Relaxed structures: TiCrO3

In TiCrO3, every Cr atom was replaced by Mn or In. Each began in the structure of TiCrO3, and the atoms and the lattice relaxed within its symmetry.

TiCrO3 (R3c), spin-polarized, unstable to distortion according to a learned potential, relaxed in PBEsol (Quantum ESPRESSO):
{"group": "R3c", "cell": {"a": 4.933, "c": 13.805}, "sites": [["Cr", "6a", 0, 0, 0.1579], ["O", "18b", 0.0032, 0.3178, 0.7491], ["Ti", "6a", 0, 0, 0.3449]]}

TiCrO3 (R3c), spin-polarized, unstable to distortion according to a learned potential, relaxed in LDA (CP2K):
{"group": "R3c", "cell": {"a": 4.877, "c": 13.698}, "sites": [["Cr", "6a", 0, 0, 0.3422], ["O", "18b", 0.0192, 0.3478, 0.9177], ["Ti", "6a", 0, 0, 0.1548]]}

TiInO3 (R3c), unstable to distortion according to a learned potential, relaxed in LDA (CP2K):
{"group": "R3c", "cell": {"a": 5.419, "c": 13.029}, "sites": [["In", "6a", 0, 0, 0.1172], ["O", "18b", 0.0777, 0.3425, 0.4262], ["Ti", "6a", 0, 0, 0.3541]]}
